Zn2HgS3 (I212121)

This crystal was modelled from ZnTe (P3121) by replacing 33.3% of the Zn by Hg in an ordered pattern, then replacing Te by S.

Method
We optimised the atoms and lattice with plane-wave r2SCAN, keeping the symmetry. For comparison we relaxed it with the hybrid HSE06 and PBEsol.

Computing times, on virtual CPUs of a shared AMD EPYC server
Method | k-points | One run
r2SCAN | 8×8×8 | 2.7 min on 2 CPUs
PBEsol | 8×8×8 | 2.4 min on 1 CPU
HSE06 | 8×8×8 | 1.8 min on 16 CPUs
One run is the wall time to compute the 12-atom cell from scratch, at fixed geometry with those k-points, plus any analysis of its bands, orbitals and charges, which differs between methods.

Spin-orbit coupling is left out of the properties listed below, though the crystal holds Hg. The formation energy's elemental references include the S8 molecule.

Structure
The crystal is orthorhombic (I212121). Its primitive cell in POSCAR format:
Zn2HgS3
1.0
-3.9321 0 0
0 6.6214 0
1.9661 -3.3107 -8.9492
Zn Hg S
4 2 6
Direct
0.3333 0.8298 0.6667
0.8333 0.3368 0.6667
0.4218 0.4218 0.3435
0.2449 0.7449 0.9898
0.9152 0.9152 0.3305
0.7514 0.2514 0.0028
0.159 0.5833 0.1667
0.5076 0.0833 0.1667
0.1576 0.1576 0.8153
0.6668 0.6668 0.8336
0.509 0.009 0.5181
0.9999 0.4999 0.4998

Properties
Band gap (eV): r2SCAN gives 0.70, HSE06 gives 1.18, PBEsol gives 0.28
Formation energy (eV/atom): r2SCAN gives −0.570, HSE06 gives −0.546, PBEsol gives −0.466
Volume per atom (Å³): r2SCAN gives 19.42, HSE06 gives 19.57, PBEsol gives 18.90
Harmonic-mean electron mass (m_e): r2SCAN gives 0.128, HSE06 gives 0.135
Harmonic-mean hole mass (m_e): HSE06 gives 0.39

In r2SCAN the gap is indirect; the valence edge is mainly S p; the conduction edge is mainly Hg s, S s and Zn s.

Stability
At 0 K, r2SCAN finds a vibration that is very soft or unstable.